Relaxed structures: Ga2PAs

One point defect at a time was put into Ga2PAs: P vacancy (site 2 of 2); Ga-on-P antisite (site 2 of 2); P interstitial. The perfect cell has 32 atoms. Its lattice was held, and the atoms relaxed.

A neutral P vacancy (site 2 of 2) in Ga2PAs (R3m), 32-atom cell, relaxed in PBEsol (VASP):
{"group": "R3m", "cell": {"a": 7.845, "c": 38.436}, "sites": [["As", "3a", 0, 0, 0.3149], ["As", "3a", 0, 0, 0.561], ["As", "9b", 0, 0.5, 0.3135], ["As", "9b", 0.0021, 0.5011, 0.5599], ["Ga", "3a", 0, 0, 0.0025], ["Ga", "3a", 0, 0, 0.2496], ["Ga", "3a", 0, 0, 0.4974], ["Ga", "3a", 0, 0, 0.7591], ["Ga", "9b", 0.1668, 0.3337, 0.5831], ["Ga", "9b", 0.1673, 0.3346, 0.829], ["Ga", "9b", 0.168, 0.3361, 0.0824], ["Ga", "9b", 0.1683, 0.3366, 0.3368], ["P", "3a", 0, 0, 0.0636], ["P", "9b", 0.1675, 0.3349, 0.1438], ["P", "9b", 0.1705, 0.3409, 0.3985]]}

A neutral Ga-on-P antisite (site 2 of 2) in Ga2PAs (R3m), 32-atom cell, spin-polarized, relaxed in PBEsol (VASP):
{"group": "R3m", "cell": {"a": 7.845, "c": 38.436}, "sites": [["As", "3a", 0, 0, 0.314], ["As", "3a", 0, 0, 0.5612], ["As", "9b", 0.0001, 0.5001, 0.3136], ["As", "9b", 0.1684, 0.3368, 0.8953], ["Ga", "3a", 0, 0, 0.0025], ["Ga", "3a", 0, 0, 0.2518], ["Ga", "3a", 0, 0, 0.4976], ["Ga", "3a", 0, 0, 0.7486], ["Ga", "3a", 0, 0, 0.8102], ["Ga", "9b", 0.0004, 0.5002, 0.2502], ["Ga", "9b", 0.001, 0.5005, 0.0022], ["Ga", "9b", 0.1671, 0.3343, 0.0827], ["Ga", "9b", 0.171, 0.342, 0.8323], ["P", "3a", 0, 0, 0.0637], ["P", "9b", 0.0008, 0.5004, 0.0628], ["P", "9b", 0.1669, 0.3338, 0.1444]]}

A neutral P interstitial in Ga2PAs (R3m), 32-atom cell, relaxed in PBEsol (VASP):
33
Lattice="-3.9227 6.7944 0 -3.9227 -6.7944 0 0 4.5296 12.812" pbc="T T T"
As -3.87 4.518 0.621
As -3.912 -2.271 0.77
As -5.91 1.146 0.761
As -2 1.112 0.791
Ga -3.787 4.575 3.008
Ga -3.848 -2.144 3.22
Ga -5.863 1.173 3.194
Ga -1.919 1.374 3.19
As -1.783 -0.95 3.77
As -3.941 2.375 4.032
As -3.848 -4.406 4.075
As -5.833 -1.074 4.074
P -4.676 5.314 5.778
Ga -5.752 -1.021 6.543
Ga -0.194 2.232 6.493
Ga -4.019 2.593 6.471
Ga -2.583 -1.574 7.074
P -3.857 6.808 7.172
P -3.943 0.222 7.313
P -1.999 3.509 7.282
P -6.107 3.016 7.546
Ga -4.009 0.006 9.645
Ga -2.02 3.388 9.64
Ga -4.065 6.71 9.588
Ga -5.993 3.26 9.851
P -3.994 -2.259 10.382
P -5.991 0.99 10.42
P -2.038 1.12 10.357
P -4.012 4.466 10.376
Ga -3.955 -2.238 12.723
Ga -5.845 1.064 12.718
Ga -1.959 1.136 12.701
Ga -3.962 4.522 12.726
